Relaxed structures: FePd

In FePd, every Pd atom was replaced by Co, Ni or Pt. Each began in the structure of FePd, and the atoms and the lattice relaxed within its symmetry.

FeCo (R-3m), spin-polarized, relaxed in PBE (GPAW):
{"group": "R-3m", "cell": {"a": 2.549, "c": 12.262}, "sites": [["Co", "3b", 0, 0, 0.5], ["Fe", "3a", 0, 0, 0]]}

FePt (R-3m), spin-polarized, relaxed in PBE (GPAW):
{"group": "R-3m", "cell": {"a": 2.734, "c": 13.124}, "sites": [["Fe", "3a", 0, 0, 0], ["Pt", "3b", 0, 0, 0.5]]}

FeNi (R-3m), held on the lattice of FePd, spin-polarized, relaxed in PBE (GPAW):
{"group": "R-3m", "cell": {"a": 2.722, "c": 13.052}, "sites": [["Fe", "3a", 0, 0, 0], ["Ni", "3b", 0, 0, 0.5]]}
